Monoclinic Lu2Si2O7 from first principles

This crystal was modelled from Y2Si2O7 (P21/m) by replacing Y by Lu.

Structure relaxed by r2SCAN in a DFT program. Also run on that structure: the hybrid HSE06. Relaxed separately: PBEsol.

Computing times, on virtual CPUs of a shared Intel Xeon (Granite Rapids) server
Method | k-points | One run
r2SCAN | 5×3×3 | 1.9 min on 2 CPUs
PBEsol | 5×3×3 | 2.7 min on 1 CPU
r2SCAN+D3(BJ) | 5×3×3 | 72 s on 1 CPU
HSE06 | 3×2×2 | 4.4 min on 2 CPUs
One run is the wall time to compute the 22-atom cell from scratch, at fixed geometry with those k-points, plus any analysis of its bands, orbitals and charges, which differs between methods.

{"space_group": "P21/m (No. 11)", "abc_angstrom": [5.005, 7.9, 7.255], "angles": [90, 109.54, 90], "sites": [["O", "4f", 0.2803, 0.5816, 0.0306], ["O", "4f", 0.1646, 0.0771, 0.4041], ["O", "2e", 0.5097, 0.25, 0.6647], ["O", "2e", 0.5692, 0.25, 0.3089], ["O", "2e", 0.078, 0.25, 0.8161], ["Si", "2e", 0.2079, 0.75, 0.1297], ["Si", "2e", 0.3433, 0.25, 0.4232], ["Lu", "4f", 0.2723, 0.0089, 0.7482]]}

Lu has 7 O at 2.16 to 2.43 Å; Si has 4 O at 1.61 to 1.68 Å.

At 0 K, r2SCAN finds no imaginary vibration at the zone centre.

Band gap (eV): r2SCAN gives 5.70, HSE06 gives 6.86, PBEsol gives 4.89
Formation energy (eV/atom): r2SCAN gives −3.465, PBEsol gives −3.247
Volume per atom (Å³): r2SCAN gives 12.29, PBEsol gives 12.23
Mean static permittivity: r2SCAN gives 9.5, PBEsol gives 10.0
Bulk modulus (GPa): PBEsol gives 118
Harmonic-mean electron mass (m_e): r2SCAN gives 0.444, PBEsol gives 0.431

In r2SCAN the gap is indirect; the valence edge is mainly O p; the conduction edge is mainly Lu s and O s.

A sample of this composition has been made, with a cell that fits C2/m (Soetebier et al., 2002).